Computed properties of Ba2SrHf3O9 (Pmm2)

Ba2SrHf3O9 was built from Ba2SrTi3O9 (Pm; itself made from BaTiO3 by substitution) by replacing Ti by Hf.

Method
Structure relaxed by PBEsol in a DFT program. Also run on that structure: the hybrid HSEsol. Relaxed separately: the machine-learned potential MACE-MPA-0.

Computing times, on virtual CPUs of a shared Intel Xeon (Granite Rapids) server
Method | k-points | One run
PBEsol | 8×8×3 | 3.2 min on 1 CPU
r2SCAN | 8×8×3 | 2.2 min on 4 CPUs
HSEsol | 5×5×2 | 8.1 min on 2 CPUs
MACE-MPA-0 | n/a | under 1 s on 1 CPU
One run is the wall time to compute the 15-atom cell from scratch, at fixed geometry with those k-points, plus any analysis of its bands, orbitals and charges, which differs between methods.

Properties
Property | Method and value
Band gap (eV) | PBEsol gives 3.61, HSEsol gives 5.14
Formation energy (eV/atom) | PBEsol gives −3.411, MACE-MPA-0 gives −3.526
Volume per atom (Å³) | PBEsol gives 14.19, MACE-MPA-0 gives 14.64
Bulk modulus (GPa) | MACE-MPA-0 gives 159
Harmonic-mean electron mass (m_e) | PBEsol gives 0.465

In PBEsol the gap is indirect; the valence edge is mainly O p; the conduction edge is mainly Hf d.

Stability
At 0 K, MACE-MPA-0 finds it unstable, with imaginary vibration in a supercell of 60 atoms (down to 88i cm⁻¹). r2SCAN in a DFT program relaxes the crystal into a higher symmetry, or very nearly so.

Structure
The crystal is orthorhombic (Pmm2). Its primitive cell in extended XYZ format, in Å:
15
Lattice="-0.0062 0 -4.1407 0 4.1402 0 12.4196 0 -0.0186" pbc="T T T"
O 10.304 2.07 -4.137
O 8.293 2.07 -2.037
O 10.306 0 -2.057
O 6.276 2.07 -4.131
O 4.165 2.07 -2.056
O 6.28 0 -2.051
O 2.08 2.07 -4.126
O 0.002 2.07 -2.05
O 2.084 0 -2.055
Hf 10.333 2.07 -2.075
Hf 6.254 2.07 -2.069
Hf 2.083 2.07 -2.057
Sr 8.296 0 -0.049
Ba 12.412 0 -4.146
Ba 4.168 0 -4.133

Hf has 6 O at 2.04 to 2.09 Å.